Relaxed structures: Sb

Hydrostatic pressure was applied to Sb. The atoms and the lattice relaxed at each pressure.

Sb (Pm-3m), unstable to distortion according to a learned potential, relaxed in WC (Quantum ESPRESSO):
{"group": "Pm-3m", "cell": {"a": 3.073}, "sites": [["Sb", "1a", 0, 0, 0]]}

Sb (Pm-3m), at 1.5 GPa, relaxed in WC (Quantum ESPRESSO):
{"group": "Pm-3m", "cell": {"a": 3.048}, "sites": [["Sb", "1a", 0, 0, 0]]}

Sb (Pm-3m), at 1.5 GPa, relaxed in rSCAN (GPAW) (doubtful: the k-mesh, or the interpolation on it, may be too coarse):
{"group": "Pm-3m", "cell": {"a": 3.069}, "sites": [["Sb", "1a", 0, 0, 0]]}

Sb (Pm-3m), at 1.5 GPa, relaxed in LDA (CP2K):
{"group": "Pm-3m", "cell": {"a": 3.03}, "sites": [["Sb", "1a", 0, 0, 0]]}

Sb (Pm-3m), at 3 GPa, relaxed in r2SCAN (VASP) (doubtful: the k-mesh, or the interpolation on it, may be too coarse):
{"group": "Pm-3m", "cell": {"a": 3.041}, "sites": [["Sb", "1a", 0, 0, 0]]}

Sb (Pm-3m), at 3 GPa, relaxed in PBEsol (VASP):
{"group": "Pm-3m", "cell": {"a": 3.02}, "sites": [["Sb", "1a", 0, 0, 0]]}

Sb (Pm-3m), at 3 GPa, relaxed in WC (Quantum ESPRESSO):
{"group": "Pm-3m", "cell": {"a": 3.025}, "sites": [["Sb", "1a", 0, 0, 0]]}

Sb (Pm-3m), at 3 GPa, relaxed in rSCAN (GPAW) (doubtful: the k-mesh, or the interpolation on it, may be too coarse):
{"group": "Pm-3m", "cell": {"a": 3.044}, "sites": [["Sb", "1a", 0, 0, 0]]}

Sb (Pm-3m), at 3 GPa, relaxed in LDA (CP2K):
{"group": "Pm-3m", "cell": {"a": 3.007}, "sites": [["Sb", "1a", 0, 0, 0]]}

Sb (Pm-3m), at 4.5 GPa, relaxed in r2SCAN (VASP) (doubtful: the k-mesh, or the interpolation on it, may be too coarse):
{"group": "Pm-3m", "cell": {"a": 3.019}, "sites": [["Sb", "1a", 0, 0, 0]]}

Sb (Pm-3m), at 4.5 GPa, relaxed in PBEsol (VASP):
{"group": "Pm-3m", "cell": {"a": 2.999}, "sites": [["Sb", "1a", 0, 0, 0]]}

Sb (Pm-3m), at 4.5 GPa, relaxed in WC (Quantum ESPRESSO):
{"group": "Pm-3m", "cell": {"a": 3.005}, "sites": [["Sb", "1a", 0, 0, 0]]}

Sb (Pm-3m), at 4.5 GPa, relaxed in rSCAN (GPAW) (doubtful: the k-mesh, or the interpolation on it, may be too coarse):
{"group": "Pm-3m", "cell": {"a": 3.022}, "sites": [["Sb", "1a", 0, 0, 0]]}

Sb (Pm-3m), at 4.5 GPa, relaxed in LDA (CP2K):
{"group": "Pm-3m", "cell": {"a": 2.986}, "sites": [["Sb", "1a", 0, 0, 0]]}

Sb (Pm-3m), at 6 GPa, relaxed in PBEsol (VASP):
{"group": "Pm-3m", "cell": {"a": 2.98}, "sites": [["Sb", "1a", 0, 0, 0]]}

Sb (Pm-3m), at 6 GPa, relaxed in WC (Quantum ESPRESSO):
{"group": "Pm-3m", "cell": {"a": 2.986}, "sites": [["Sb", "1a", 0, 0, 0]]}

Sb (Pm-3m), at 6 GPa, relaxed in rSCAN (GPAW) (doubtful: the k-mesh, or the interpolation on it, may be too coarse):
{"group": "Pm-3m", "cell": {"a": 3.002}, "sites": [["Sb", "1a", 0, 0, 0]]}

Sb (Pm-3m), at 6 GPa, relaxed in LDA (CP2K):
{"group": "Pm-3m", "cell": {"a": 2.968}, "sites": [["Sb", "1a", 0, 0, 0]]}
